Relaxed structures: Sc2InAlN4

One point defect at a time was put into Sc2InAlN4: Sc-on-Al antisite; Sc vacancy; In vacancy. The perfect cell has 32 atoms. Its lattice was held, and the atoms relaxed.

Sc2InAlN4 (P4/mmm), relaxed in r2SCAN:
{"group": "P4/mmm", "cell": {"a": 3.155, "c": 8.903}, "sites": [["Al", "1d", 0.5, 0.5, 0.5], ["In", "1c", 0.5, 0.5, 0], ["N", "1a", 0, 0, 0], ["N", "1b", 0, 0, 0.5], ["N", "2h", 0.5, 0.5, 0.2727], ["Sc", "2g", 0, 0, 0.2644]]}

A neutral Sc-on-Al antisite in Sc2InAlN4 (P4/mmm), 32-atom cell, relaxed in r2SCAN:
{"group": "I4/mmm", "cell": {"a": 6.31, "c": 17.807}, "sites": [["Al", "2a", 0, 0, 0], ["Al", "4c", 0, 0.5, 0], ["In", "4d", 0, 0.5, 0.25], ["In", "4e", 0, 0, 0.2509], ["N", "4e", 0, 0, 0.1161], ["N", "4e", 0, 0, 0.3802], ["N", "8f", 0.25, 0.25, 0.25], ["N", "8g", 0, 0.5, 0.114], ["N", "8h", 0.2432, 0.2432, 0], ["Sc", "2b", 0, 0, 0.5], ["Sc", "16m", 0.248, 0.248, 0.1195]]}

A neutral Sc-on-Al antisite in Sc2InAlN4 (P4/mmm), 32-atom cell, relaxed in PBEsol:
{"group": "I4/mmm", "cell": {"a": 6.281, "c": 17.774}, "sites": [["Al", "2a", 0, 0, 0], ["Al", "4c", 0, 0.5, 0], ["In", "4d", 0, 0.5, 0.25], ["In", "4e", 0, 0, 0.2509], ["N", "4e", 0, 0, 0.1162], ["N", "4e", 0, 0, 0.3805], ["N", "8f", 0.25, 0.25, 0.25], ["N", "8g", 0, 0.5, 0.1143], ["N", "8h", 0.2437, 0.2437, 0], ["Sc", "2b", 0, 0, 0.5], ["Sc", "16m", 0.2482, 0.2482, 0.1197]]}

A neutral Sc vacancy in Sc2InAlN4 (P4/mmm), 32-atom cell, spin-polarized, relaxed in r2SCAN:
31
Lattice="0 6.3102 0 -6.3102 0 0 3.1551 3.1551 8.9034" pbc="T T T"
N -0.002 3.161 0.002
N 0.006 6.316 0.033
N -3.166 3.161 0.225
Sc -0.025 6.316 2.24
Sc -3.183 3.161 2.425
Sc -0.022 3.161 2.365
Sc -3.181 6.316 2.378
N -4.761 1.562 2.527
N -1.565 1.565 2.45
N -4.761 4.759 2.527
N -1.565 4.756 2.45
N -2.936 3.161 4.487
N 0.089 3.161 4.477
Al -1.671 4.782 4.495
Al 1.35 4.788 4.522
N -3.04 6.316 4.472
N 0.008 6.316 4.492
Al -1.671 7.849 4.495
Al 1.35 7.843 4.522
Sc -3.17 3.161 6.543
N -1.633 4.683 6.484
N 1.641 4.672 6.459
Sc -3.187 6.316 6.529
N -1.633 7.948 6.484
N 1.641 7.959 6.459
Sc -0.009 3.161 6.55
In -1.544 4.777 8.768
In 1.538 4.774 8.81
In -1.544 7.854 8.768
In 1.538 7.857 8.81
N -0.003 3.161 8.902

A neutral Sc vacancy in Sc2InAlN4 (P4/mmm), 32-atom cell, spin-polarized, relaxed in PBEsol (doubtful):
31
Lattice="0 6.281 0 -6.281 0 0 3.1405 3.1405 8.8869" pbc="T T T"
N -0.005 3.146 0.003
N 0.001 6.286 0.024
N -3.151 3.146 0.23
Sc -0.024 6.286 2.265
N -1.567 1.56 2.436
Sc -3.163 3.146 2.428
Sc -0.016 3.146 2.353
N -1.567 4.732 2.436
Sc -3.163 6.286 2.358
N -4.737 1.562 2.496
N -4.737 4.73 2.496
N -0.033 6.286 4.449
N -2.942 3.146 4.48
N 0.052 3.146 4.465
Al -1.6 4.769 4.495
Al 1.378 4.808 4.513
N -3.105 6.287 4.464
Al -1.6 7.803 4.495
Al 1.379 7.764 4.513
Sc -3.152 3.146 6.545
Sc -0.008 3.146 6.542
N 1.632 4.65 6.455
N -1.633 4.659 6.479
Sc -3.16 6.286 6.535
N -1.633 7.914 6.479
N 1.632 7.923 6.455
In 1.531 4.75 8.793
In -1.541 4.752 8.761
In -1.541 7.82 8.761
In 1.531 7.823 8.794
N -0.006 3.146 8.886

A neutral In vacancy in Sc2InAlN4 (P4/mmm), 32-atom cell, spin-polarized, relaxed in r2SCAN:
{"group": "I4/mmm", "cell": {"a": 6.31, "c": 17.807}, "sites": [["Al", "4d", 0, 0.5, 0.25], ["Al", "4e", 0, 0, 0.2487], ["In", "2a", 0, 0, 0], ["In", "4c", 0, 0.5, 0], ["N", "4e", 0, 0, 0.1394], ["N", "4e", 0, 0, 0.3577], ["N", "8f", 0.25, 0.25, 0.25], ["N", "8g", 0, 0.5, 0.1366], ["N", "8h", 0.239, 0.239, 0], ["Sc", "16m", 0.2461, 0.2461, 0.3699]]}

A neutral In vacancy in Sc2InAlN4 (P4/mmm), 32-atom cell, spin-polarized, relaxed in PBEsol:
{"group": "I4/mmm", "cell": {"a": 6.281, "c": 17.774}, "sites": [["Al", "4d", 0, 0.5, 0.25], ["Al", "4e", 0, 0, 0.2488], ["In", "2a", 0, 0, 0], ["In", "4c", 0, 0.5, 0], ["N", "4e", 0, 0, 0.1389], ["N", "4e", 0, 0, 0.3587], ["N", "8f", 0.25, 0.25, 0.25], ["N", "8g", 0, 0.5, 0.1363], ["N", "8h", 0.2396, 0.2396, 0], ["Sc", "16m", 0.2464, 0.2464, 0.3702]]}
